Relaxed structures: Co8Ge5Si3

Hydrostatic pressure was applied to Co8Ge5Si3. The atoms and the lattice relaxed at each pressure.

Co8Ge5Si3 (R3), relaxed in LAK (VASP):
{"group": "R3", "cell": {"a": 6.419, "c": 15.836}, "sites": [["Co", "3a", 0, 0, 0.0766], ["Co", "3a", 0, 0, 0.5676], ["Co", "9b", 0.0899, 0.4044, 0.4782], ["Co", "9b", 0.0954, 0.4098, 0.9733], ["Ge", "3a", 0, 0, 0.4209], ["Ge", "3a", 0, 0, 0.9213], ["Ge", "9b", 0.0458, 0.7715, 0.6931], ["Si", "9b", 0.0438, 0.7777, 0.1932]]}

Co8Ge5Si3 (R3), at 3 GPa, relaxed in PBE (VASP):
{"group": "R3", "cell": {"a": 6.399, "c": 15.779}, "sites": [["Co", "3a", 0, 0, 0.0762], ["Co", "3a", 0, 0, 0.568], ["Co", "9b", 0.0895, 0.4041, 0.4781], ["Co", "9b", 0.096, 0.4099, 0.9734], ["Ge", "3a", 0, 0, 0.4207], ["Ge", "3a", 0, 0, 0.921], ["Ge", "9b", 0.0463, 0.7721, 0.6932], ["Si", "9b", 0.0445, 0.7769, 0.1933]]}

Co8Ge5Si3 (R3), at 3 GPa, relaxed in LAK (VASP):
{"group": "R3", "cell": {"a": 6.387, "c": 15.753}, "sites": [["Co", "3a", 0, 0, 0.0768], ["Co", "3a", 0, 0, 0.5683], ["Co", "9b", 0.0905, 0.4033, 0.478], ["Co", "9b", 0.0959, 0.4093, 0.9733], ["Ge", "3a", 0, 0, 0.421], ["Ge", "3a", 0, 0, 0.9214], ["Ge", "9b", 0.0454, 0.7713, 0.6931], ["Si", "9b", 0.0433, 0.7771, 0.1932]]}

Co8Ge5Si3 (R3), at 6 GPa, relaxed in PBE (VASP):
{"group": "R3", "cell": {"a": 6.368, "c": 15.7}, "sites": [["Co", "3a", 0, 0, 0.0764], ["Co", "3a", 0, 0, 0.5686], ["Co", "9b", 0.0903, 0.4034, 0.478], ["Co", "9b", 0.0965, 0.4093, 0.9733], ["Ge", "3a", 0, 0, 0.4209], ["Ge", "3a", 0, 0, 0.9211], ["Ge", "9b", 0.0459, 0.772, 0.6932], ["Si", "9b", 0.0441, 0.7765, 0.1932]]}

Co8Ge5Si3 (R3), at 6 GPa, relaxed in LAK (VASP):
{"group": "R3", "cell": {"a": 6.358, "c": 15.679}, "sites": [["Co", "3a", 0, 0, 0.4312], ["Co", "3a", 0, 0, 0.9232], ["Co", "9b", 0.0209, 0.2578, 0.6935], ["Co", "9b", 0.0216, 0.2638, 0.1888], ["Ge", "3a", 0, 0, 0.0786], ["Ge", "3a", 0, 0, 0.5788], ["Ge", "9b", 0.1045, 0.7118, 0.9736], ["Si", "9b", 0.1101, 0.7096, 0.4735]]}

Co8Ge5Si3 (R3), at 9 GPa, relaxed in PBE (VASP):
{"group": "R3", "cell": {"a": 6.339, "c": 15.628}, "sites": [["Co", "3a", 0, 0, 0.0766], ["Co", "3a", 0, 0, 0.569], ["Co", "9b", 0.091, 0.4029, 0.4778], ["Co", "9b", 0.097, 0.4088, 0.9732], ["Ge", "3a", 0, 0, 0.421], ["Ge", "3a", 0, 0, 0.9212], ["Ge", "9b", 0.0456, 0.7718, 0.6932], ["Si", "9b", 0.0437, 0.7761, 0.1932]]}

Co8Ge5Si3 (R3), at 9 GPa, relaxed in LAK (VASP):
{"group": "R3", "cell": {"a": 6.33, "c": 15.611}, "sites": [["Co", "3a", 0, 0, 0.4308], ["Co", "3a", 0, 0, 0.9231], ["Co", "9b", 0.0218, 0.2582, 0.6936], ["Co", "9b", 0.0224, 0.2642, 0.1889], ["Ge", "3a", 0, 0, 0.0785], ["Ge", "3a", 0, 0, 0.5787], ["Ge", "9b", 0.1044, 0.7115, 0.9736], ["Si", "9b", 0.1098, 0.7094, 0.4736]]}
